Relaxed structures: Mg3Y2Co2

In Mg3Y2Co2, a fraction x of the Y atoms was replaced by Sc. Every composition used one cell of 14 atoms with 4 of these sites, and the atoms and the lattice relaxed.

Mg3Y2Co2 (P2/m), relaxed in r2SCAN:
{"group": "P2/m", "cell": {"a": 3.709, "b": 3.889, "c": 10.606, "beta": 99.95}, "sites": [["Co", "2n", 0.2788, 0.5, 0.5588], ["Mg", "1a", 0, 0, 0], ["Mg", "2n", 0.4176, 0.5, 0.8372], ["Y", "2m", 0.1775, 0, 0.3529]]}

Mg3Y2Co2 (P2/m), relaxed in PBEsol:
{"group": "P2/m", "cell": {"a": 3.715, "b": 3.828, "c": 10.496, "beta": 100.09}, "sites": [["Co", "2n", 0.2801, 0.5, 0.561], ["Mg", "1a", 0, 0, 0], ["Mg", "2n", 0.4164, 0.5, 0.8346], ["Y", "2m", 0.1779, 0, 0.3542]]}

Mg3Y2Co2 (P2/m), relaxed in r2SCAN+rVV10:
{"group": "P2/m", "cell": {"a": 3.696, "b": 3.873, "c": 10.586, "beta": 99.94}, "sites": [["Co", "2n", 0.2789, 0.5, 0.5592], ["Mg", "1a", 0, 0, 0], ["Mg", "2n", 0.4176, 0.5, 0.8373], ["Y", "2m", 0.1774, 0, 0.3527]]}

Mg3Y2Co2 (P2/m), relaxed in HSE06:
{"group": "P2/m", "cell": {"a": 3.586, "b": 3.878, "c": 10.896, "beta": 99.4}, "sites": [["Co", "2n", 0.2815, 0.5, 0.5626], ["Mg", "1a", 0, 0, 0], ["Mg", "2n", 0.419, 0.5, 0.8389], ["Y", "2m", 0.1763, 0, 0.3518]]}

Mg6Y3ScCo4 (Cm), relaxed in PBEsol:
{"group": "Cm", "cell": {"a": 7.362, "b": 7.51, "c": 10.513, "beta": 100.13}, "sites": [["Co", "4b", 0.1416, 0.2498, 0.5664], ["Co", "4b", 0.3604, 0.2443, 0.4422], ["Mg", "2a", 0.0024, 0.5, 0.9975], ["Mg", "2a", 0.497, 0.5, 0.9995], ["Mg", "4b", 0.2079, 0.2482, 0.8296], ["Mg", "4b", 0.2909, 0.247, 0.1645], ["Sc", "2a", 0.4103, 0, 0.6382], ["Y", "2a", 0.0874, 0, 0.3561], ["Y", "2a", 0.0901, 0.5, 0.3559], ["Y", "2a", 0.4113, 0.5, 0.6472]]}

Mg6Y3ScCo4 (Cm), relaxed in r2SCAN+rVV10:
{"group": "Cm", "cell": {"a": 7.323, "b": 7.609, "c": 10.581, "beta": 100.03}, "sites": [["Co", "4b", 0.1415, 0.2499, 0.5654], ["Co", "4b", 0.3609, 0.2447, 0.4447], ["Mg", "2a", 0.0016, 0.5, 0.9968], ["Mg", "2a", 0.4975, 0.5, 0.9995], ["Mg", "4b", 0.2083, 0.2486, 0.8315], ["Mg", "4b", 0.2901, 0.2476, 0.1615], ["Sc", "2a", 0.4108, 0, 0.64], ["Y", "2a", 0.0874, 0, 0.3546], ["Y", "2a", 0.0891, 0.5, 0.3544], ["Y", "2a", 0.4119, 0.5, 0.6488]]}

Mg6Y3ScCo4 (Cm), relaxed in HSE06:
{"group": "Cm", "cell": {"a": 7.086, "b": 7.647, "c": 10.892, "beta": 99.39}, "sites": [["Co", "4b", 0.1423, 0.2499, 0.5687], ["Co", "4b", 0.3603, 0.2466, 0.4418], ["Mg", "2a", 0.0007, 0.5, 0.9978], ["Mg", "2a", 0.4984, 0.5, 0.9986], ["Mg", "4b", 0.2086, 0.2494, 0.8331], ["Mg", "4b", 0.2897, 0.2485, 0.1598], ["Sc", "2a", 0.4105, 0, 0.6406], ["Y", "2a", 0.0874, 0, 0.3531], ["Y", "2a", 0.0886, 0.5, 0.3532], ["Y", "2a", 0.4126, 0.5, 0.6499]]}

Mg3YScCo2 (C2/m), relaxed in PBEsol:
{"group": "C2/m", "cell": {"a": 7.313, "b": 7.275, "c": 10.612, "beta": 99.91}, "sites": [["Co", "8j", 0.141, 0.2562, 0.5644], ["Mg", "2a", 0, 0, 0], ["Mg", "2b", 0, 0.5, 0], ["Mg", "8j", 0.2075, 0.2518, 0.8285], ["Sc", "4i", 0.0915, 0.5, 0.3647], ["Y", "4i", 0.0866, 0, 0.3556]]}

Mg3YScCo2 (C2/m), relaxed in r2SCAN+rVV10:
{"group": "C2/m", "cell": {"a": 7.235, "b": 7.441, "c": 10.619, "beta": 99.82}, "sites": [["Co", "8j", 0.1408, 0.2554, 0.5627], ["Mg", "2a", 0, 0, 0], ["Mg", "2b", 0, 0.5, 0], ["Mg", "8j", 0.2084, 0.2512, 0.8316], ["Sc", "4i", 0.0899, 0.5, 0.3623], ["Y", "4i", 0.0865, 0, 0.3535]]}

Mg3YScCo2 (C2/m), relaxed in HSE06:
{"group": "C2/m", "cell": {"a": 7.007, "b": 7.512, "c": 10.895, "beta": 99.15}, "sites": [["Co", "8j", 0.1423, 0.2532, 0.5646], ["Mg", "2a", 0, 0, 0], ["Mg", "2b", 0, 0.5, 0], ["Mg", "8j", 0.2091, 0.2509, 0.8333], ["Sc", "4i", 0.0889, 0.5, 0.3615], ["Y", "4i", 0.0857, 0, 0.3516]]}

Mg6YSc3Co4 (Cm), relaxed in PBEsol:
{"group": "Cm", "cell": {"a": 7.204, "b": 7.132, "c": 10.673, "beta": 99.72}, "sites": [["Co", "4b", 0.1403, 0.2497, 0.5622], ["Co", "4b", 0.3578, 0.2431, 0.4304], ["Mg", "2a", 0.0021, 0.5, 0.0009], ["Mg", "2a", 0.4987, 0.5, 0.0017], ["Mg", "4b", 0.2071, 0.2491, 0.8283], ["Mg", "4b", 0.2944, 0.2472, 0.1771], ["Sc", "2a", 0.0884, 0, 0.3625], ["Sc", "2a", 0.0932, 0.5, 0.3631], ["Sc", "2a", 0.4085, 0, 0.6336], ["Y", "2a", 0.41, 0.5, 0.6421]]}

Mg6YSc3Co4 (Cm), relaxed in r2SCAN+rVV10:
{"group": "Cm", "cell": {"a": 7.172, "b": 7.216, "c": 10.706, "beta": 99.67}, "sites": [["Co", "4b", 0.1422, 0.2562, 0.5689], ["Co", "4b", 0.3601, 0.2502, 0.4397], ["Mg", "2a", 0.0008, 0, 0.9978], ["Mg", "2a", 0.4982, 0, 0.9988], ["Mg", "4b", 0.2061, 0.2522, 0.8247], ["Mg", "4b", 0.2922, 0.2507, 0.1689], ["Sc", "2a", 0.091, 0.5, 0.3646], ["Sc", "2a", 0.4081, 0, 0.639], ["Sc", "2a", 0.4114, 0.5, 0.6395], ["Y", "2a", 0.0894, 0, 0.3559]]}

Mg6YSc3Co4 (Cm), relaxed in HSE06:
{"group": "Cm", "cell": {"a": 6.9, "b": 7.395, "c": 10.896, "beta": 99.1}, "sites": [["Co", "4b", 0.1433, 0.2529, 0.5709], ["Co", "4b", 0.3592, 0.2501, 0.4388], ["Mg", "2a", 0.0002, 0, 0.998], ["Mg", "2a", 0.4986, 0, 0.9979], ["Mg", "4b", 0.2071, 0.2511, 0.8275], ["Mg", "4b", 0.2911, 0.2503, 0.1655], ["Sc", "2a", 0.0901, 0.5, 0.3625], ["Sc", "2a", 0.4103, 0, 0.6415], ["Sc", "2a", 0.4116, 0.5, 0.6419], ["Y", "2a", 0.0878, 0, 0.3526]]}

Mg3Sc2Co2 (P2/m), relaxed in r2SCAN:
{"group": "P2/m", "cell": {"a": 3.54, "b": 3.536, "c": 10.8, "beta": 99.4}, "sites": [["Co", "2n", 0.2836, 0.5, 0.5666], ["Mg", "1a", 0, 0, 0], ["Mg", "2n", 0.4121, 0.5, 0.8239], ["Sc", "2m", 0.1812, 0, 0.3632]]}

Mg3Sc2Co2 (P2/m), relaxed in PBEsol:
{"group": "P2/m", "cell": {"a": 3.533, "b": 3.501, "c": 10.749, "beta": 99.45}, "sites": [["Co", "2n", 0.2835, 0.5, 0.568], ["Mg", "1a", 0, 0, 0], ["Mg", "2n", 0.4109, 0.5, 0.8222], ["Sc", "2m", 0.1828, 0, 0.3648]]}

Mg3Sc2Co2 (P2/m), relaxed in r2SCAN+rVV10:
{"group": "P2/m", "cell": {"a": 3.529, "b": 3.524, "c": 10.78, "beta": 99.39}, "sites": [["Co", "2n", 0.2837, 0.5, 0.5668], ["Mg", "1a", 0, 0, 0], ["Mg", "2n", 0.4122, 0.5, 0.824], ["Sc", "2m", 0.1811, 0, 0.363]]}
